Computed properties of ScPt6In (P4/mmm)

ScPt6In was built from ScPt6Zn (P4/mmm) by replacing Zn by In.

We optimised the atoms and lattice with plane-wave r2SCAN, keeping the symmetry. For comparison we relaxed it with the hybrid HSE06 and PBEsol.

Computing times, on virtual CPUs of a shared Intel Xeon server
Method | k-points | One run
r2SCAN | 10×10×5 | 1.9 min on 1 CPU
PBEsol | 10×10×5 | 66 s on 1 CPU
r2SCAN+SOC | 10×10×5 | 2.3 min on 2 CPUs
HSE06 | 8×8×4 | 84 s on 6 CPUs
One run is the wall time to compute the 8-atom cell from scratch, at fixed geometry with those k-points, plus any analysis of its bands, orbitals and charges, which differs between methods.

The resistivity is only the part that phonons cause in a perfect, ordered crystal, by the Boltzmann equation with harmonic phonons and no thermal expansion. In tests, half of 74 compounds measured 1.1 to 2 times r2SCAN's value, or 1.2 to 2.1 times PBEsol's, in part from their defects. A quarter measured more, carbides often several times as much, and a few about a third less than was computed. Spin-orbit coupling is left out, and can matter with Pt: in tests with Ta, W, Re, Ir and Pt, leaving it out put the resistivity 4 to 36% low. The mean over directions is the inverse of the mean conductivity, and is near a polycrystal's value. HSE06 tends to make a metal's bands too wide and its moments too large, so a GGA is often nearer to measurement.

The crystal is tetragonal, P4/mmm (No. 123), with a = 3.997 Å, c = 7.991 Å. Its sites are Sc 1a (0, 0, 0); In 1b (0, 0, 1/2); Pt 1c (1/2, 1/2, 0), 1d (1/2, 1/2, 1/2), 4i (0, 1/2, 0.246).

Formation energy (eV/atom): r2SCAN gives −0.799, HSE06 gives −0.886, PBEsol gives −0.736
Volume per atom (Å³): r2SCAN gives 15.96, HSE06 gives 15.86, PBEsol gives 15.67
Resistivity from phonons at 300 K (mean over directions), in μΩ cm: r2SCAN gives 17.9, PBEsol gives 16.7
Bulk modulus (GPa): PBEsol gives 228

It has no band gap in r2SCAN, and the states at the Fermi level are mainly Pt d. It has none in HSE06 either.

At 0 K, r2SCAN finds no imaginary vibration in a supercell of 144 atoms.